Trigonal IrRh2Pt from first principles

The starting structure is a calculated one from the Alexandria database (agm003190072).

The geometry is from r2SCAN (our DFT code, 500 eV cutoff) under symmetry constraints. Single-point runs followed with the hybrid HSE06 (our DFT code). Values from PBEsol (our DFT code) and the machine-learned potential PET-OMat-S follow a separate relaxation.

Computing times, on virtual CPUs of a shared AMD EPYC server
Method | k-points | One run
r2SCAN (our DFT code) | 15×15×15 | 1.9 min on 1 CPU
r2SCAN (VASP) | 15×15×15 | not given
PBEsol (our DFT code) | 15×15×15 | 65 s on 1 CPU
mBEEF (VASP) | 15×15×15 | not given
HSE06 (our DFT code) | 14×14×14 | 36 s on 16 CPUs
PET-OMat-S | n/a | under 1 s on 1 CPU
One run is the wall time to compute the 4-atom cell from scratch, at fixed geometry with those k-points, plus any analysis of its bands, orbitals and charges, which differs between methods.

The Fermi velocity is from interpolated bands, which at times puts it 10 to 20% too low. HSE06 tends to make a metal's bands too wide and its moments too large, so a GGA is often nearer to measurement. The density of states is a broadened average over interpolated bands, and can be 20% or more from the value at the Fermi level itself.

The crystal is trigonal (R-3m). Its primitive cell in extended XYZ format, in Å:
4
Lattice="-2.7186 0 0 1.3593 -2.3544 0 1.3593 0.7848 8.8976" pbc="T T T"
Rh 0 0 6.736
Rh 0 -1.57 2.162
Ir 0 0 0
Pt 1.359 -0.785 4.449

At 0 K, PBEsol finds no imaginary vibration at the zone centre.

Property | r2SCAN | HSE06 | PBEsol | PET-OMat-S
Formation energy (eV/atom) | −0.029 | n/a | −0.026 | −0.032
Volume per atom (Å³) | 14.24 | n/a | 14.02 | 14.55
Bulk modulus (GPa) | n/a | n/a | 314 | 262
Density of states at E_F (states/eV per atom) | 1.24 | 0.81 | 1.28 | n/a
Shear modulus (GPa) | n/a | n/a | 164 | 129
Debye temperature from elasticity (K) | n/a | n/a | 420 | 375
Highest phonon at Γ (cm⁻¹) | n/a | n/a | 234 | 221
Mean Fermi velocity (10⁵ m/s) | 4.8 | 6.4 | 4.7 | n/a

It has no band gap in r2SCAN, and the states at the Fermi level are mainly Rh d, Ir d and Pt d. It has none in HSE06 either.